Computed properties of TaWS3Te (P3m1)

The starting structure is that of WS2 (P6_3/mmc), with 1/2 of the W replaced by Ta and 1/4 of the S replaced by Te in one ordered arrangement.

Structure relaxed by rev-vdW-DF2 in the program Quantum ESPRESSO.

Computing times, on virtual CPUs of a shared server
Method | k-points | One run
rev-vdW-DF2 (Quantum ESPRESSO) | 12×12×3 | 2.1 min on 8 CPUs
r2SCAN+rVV10 (VASP) | 12×12×3 | not given
One run is the wall time to compute the 6-atom cell from scratch, at fixed geometry with those k-points, plus any analysis of its bands, orbitals and charges, which differs between methods.

The density of states is a broadened average over interpolated bands, and can be 20% or more from the value at the Fermi level itself. The orbitals' densities at the program's own Fermi level add up to more than the rev-vdW-DF2 density of states. Two such values in three are over 10% too low, and some by half. The formation energy's elemental references include the S8 molecule.

Property | rev-vdW-DF2
Formation energy (eV/atom) | −0.820
Density of states within 0.4 eV of E_F (states/eV per atom) | 0.39

At 0 K, local-orbital optB88-vdW in the program CP2K finds no imaginary vibration at the zone centre.

The crystal is trigonal (P3m1). Its primitive cell in extended XYZ format, in Å:
6
Lattice="3.3392 0 0 -1.6696 2.8918 0 0 0 12.6067" pbc="T T T"
S 1.67 0.964 7.97
S 0 0 1.45
S 1.67 0.964 11.088
Te 0 0 4.864
Ta 0 0 9.532
W 1.67 0.964 2.917